Relaxed structures: LaNi4Si

One point defect at a time was put into LaNi4Si: Si vacancy; La vacancy. The perfect cell has 36 atoms. Its lattice was held, and the atoms relaxed.

LaNi4Si (Cmmm), relaxed in r2SCAN+SOC:
{"group": "Cmmm", "cell": {"a": 5.212, "b": 8.222, "c": 3.955}, "sites": [["La", "2a", 0, 0, 0], ["Ni", "4f", 0.25, 0.25, 0.5], ["Ni", "4i", 0, 0.3422, 0], ["Si", "2c", 0, 0.5, 0.5]]}

A neutral Si vacancy in LaNi4Si (Cmmm), 36-atom cell, relaxed in r2SCAN:
{"group": "Cmmm", "cell": {"a": 8.222, "b": 15.627, "c": 7.917}, "sites": [["La", "4l", 0, 0.5, 0.2466], ["La", "8n", 0, 0.161, 0.2563], ["Ni", "4e", 0.25, 0.25, 0], ["Ni", "4f", 0.25, 0.25, 0.5], ["Ni", "8o", 0.163, 0, 0.2548], ["Ni", "8p", 0.2481, 0.0843, 0], ["Ni", "8q", 0.2356, 0.4199, 0.5], ["Ni", "16r", 0.1569, 0.3306, 0.2495], ["Si", "2a", 0, 0, 0], ["Si", "4i", 0, 0.3311, 0], ["Si", "4j", 0, 0.3317, 0.5]]}

A neutral Si vacancy in LaNi4Si (Cmmm), 36-atom cell, relaxed in PBEsol:
{"group": "Cmmm", "cell": {"a": 8.179, "b": 15.476, "c": 7.883}, "sites": [["La", "4l", 0, 0.5, 0.2467], ["La", "8n", 0, 0.1615, 0.2562], ["Ni", "4e", 0.25, 0.25, 0], ["Ni", "4f", 0.25, 0.25, 0.5], ["Ni", "8o", 0.1625, 0, 0.255], ["Ni", "8p", 0.2483, 0.084, 0], ["Ni", "8q", 0.2369, 0.42, 0.5], ["Ni", "16r", 0.158, 0.331, 0.2496], ["Si", "2a", 0, 0, 0], ["Si", "4i", 0, 0.3312, 0], ["Si", "4j", 0, 0.332, 0.5]]}

A neutral Si vacancy in LaNi4Si (Cmmm), 36-atom cell, relaxed in r2SCAN+SOC:
{"group": "Cmmm", "cell": {"a": 8.222, "b": 15.637, "c": 7.911}, "sites": [["La", "4l", 0, 0.5, 0.2464], ["La", "8n", 0, 0.161, 0.2562], ["Ni", "4e", 0.25, 0.25, 0], ["Ni", "4f", 0.25, 0.25, 0.5], ["Ni", "8o", 0.1629, 0, 0.2548], ["Ni", "8p", 0.2483, 0.0843, 0], ["Ni", "8q", 0.2356, 0.4199, 0.5], ["Ni", "16r", 0.157, 0.3306, 0.2496], ["Si", "2a", 0, 0, 0], ["Si", "4i", 0, 0.331, 0], ["Si", "4j", 0, 0.3318, 0.5]]}

A neutral La vacancy in LaNi4Si (Cmmm), 36-atom cell, relaxed in r2SCAN:
{"group": "Cmmm", "cell": {"a": 8.222, "b": 15.627, "c": 7.917}, "sites": [["La", "2d", 0, 0, 0.5], ["La", "4i", 0, 0.3295, 0], ["La", "4j", 0, 0.3333, 0.5], ["Ni", "4g", 0.1746, 0.5, 0], ["Ni", "4h", 0.1565, 0.5, 0.5], ["Ni", "8m", 0.25, 0.25, 0.2431], ["Ni", "8p", 0.1522, 0.1516, 0], ["Ni", "8q", 0.1577, 0.167, 0.5], ["Ni", "16r", 0.2459, 0.4173, 0.2513], ["Si", "4l", 0, 0.5, 0.2435], ["Si", "8n", 0, 0.1642, 0.2485]]}

A neutral La vacancy in LaNi4Si (Cmmm), 36-atom cell, relaxed in PBEsol:
{"group": "Cmmm", "cell": {"a": 8.179, "b": 15.476, "c": 7.883}, "sites": [["La", "2d", 0, 0, 0.5], ["La", "4i", 0, 0.33, 0], ["La", "4j", 0, 0.3334, 0.5], ["Ni", "4g", 0.1763, 0.5, 0], ["Ni", "4h", 0.1571, 0.5, 0.5], ["Ni", "8m", 0.25, 0.25, 0.2425], ["Ni", "8p", 0.1535, 0.1524, 0], ["Ni", "8q", 0.1587, 0.1677, 0.5], ["Ni", "16r", 0.2463, 0.4171, 0.252], ["Si", "4l", 0, 0.5, 0.2431], ["Si", "8n", 0, 0.1642, 0.2483]]}

A neutral La vacancy in LaNi4Si (Cmmm), 36-atom cell, relaxed in r2SCAN+SOC:
{"group": "Cmmm", "cell": {"a": 8.222, "b": 15.637, "c": 7.911}, "sites": [["La", "2d", 0, 0, 0.5], ["La", "4i", 0, 0.3296, 0], ["La", "4j", 0, 0.3333, 0.5], ["Ni", "4g", 0.1743, 0.5, 0], ["Ni", "4h", 0.1564, 0.5, 0.5], ["Ni", "8m", 0.25, 0.25, 0.2432], ["Ni", "8p", 0.1526, 0.1521, 0], ["Ni", "8q", 0.1576, 0.1671, 0.5], ["Ni", "16r", 0.2462, 0.4173, 0.2513], ["Si", "4l", 0, 0.5, 0.2434], ["Si", "8n", 0, 0.1643, 0.2483]]}
